CaSn2Se3 (C2/m)

The starting structure is a calculated one from the Alexandria database (agm005644519).

The geometry is from r2SCAN (our DFT code, 500 eV cutoff) under symmetry constraints. Single-point runs followed with the hybrid HSE06 (our DFT code) and PBEsol+SOC (our DFT code). Values from PBEsol (GPAW) follow a separate relaxation.

Computing times, on virtual CPUs of a shared AMD EPYC server
Method | k-points | One run
r2SCAN (our DFT code) | 5×5×7 | 49 s on 1 CPU
r2SCAN (VASP) | 5×5×7 | not given
PBEsol (GPAW) | 5×5×7 | not given
PBEsol+SOC (our DFT code) | 5×5×7 | 76 s on 2 CPUs
OFR2 (VASP) | 5×5×7 | not given
r2SCAN+rVV10 (our DFT code) | 5×5×7 | 39 s on 1 CPU
HSE06 (our DFT code) | 3×3×4 | 51 s on 1 CPU
HISS (our DFT code) | 3×3×4 | 58 s on 1 CPU
One run is the wall time to compute the 6-atom cell from scratch, at fixed geometry with those k-points, plus any analysis of its bands, orbitals and charges, which differs between methods. Semilocal runs correct the energies, forces and stresses of HSE06 (our DFT code) and HISS (our DFT code) for a coarse k-mesh, and a single run's time leaves them out.

To within 0.02 Å, the relaxed crystal has the higher symmetry Immm. In a test of crystals so near a higher symmetry, about one in twenty had stopped over 1 meV per atom short of its minimum. The HSE06 k-mesh is coarse, which can put its gap about 0.1 eV off.

data_CaSn2Se3
_symmetry_space_group_name_H-M 'C2/m'
_symmetry_Int_Tables_number 12
_cell_length_a 7.349
_cell_length_b 12.804
_cell_length_c 4.249
_cell_angle_alpha 90
_cell_angle_beta 125.3
_cell_angle_gamma 90
loop_
_atom_site_label
_atom_site_fract_x
_atom_site_fract_y
_atom_site_fract_z
Ca1 0 0 0
Se1 0 0.5 0.5
Se2 0 0.1629 0.5
Sn1 0 0.3343 0

Ca has 6 Se at 2.98 to 3.00 Å; Sn has 6 Se at 3.00 to 3.05 Å.

At 0 K, PBEsol finds no imaginary vibration at the zone centre, though the machine-learned potential PET-OMat-S finds a vibration that is very soft or unstable.

Property | r2SCAN | HSE06 | PBEsol | PBEsol+SOC
Band gap (eV) | 0.64 | 0.81 | 0.34 | 0.40
Formation energy (eV/atom) | −1.025 | n/a | −0.949 | n/a
Volume per atom (Å³) | 27.19 | n/a | 26.27 | n/a
Harmonic-mean electron mass (m_e) | n/a | n/a | 0.155 | n/a
Harmonic-mean hole mass (m_e) | 0.14 | 0.15 | 0.12 | 0.13
Highest TO phonon at Γ (cm⁻¹) | n/a | n/a | 187 | n/a

In r2SCAN the gap is indirect; the valence edge is mainly Se p and Sn s; the conduction edge is mainly Sn p.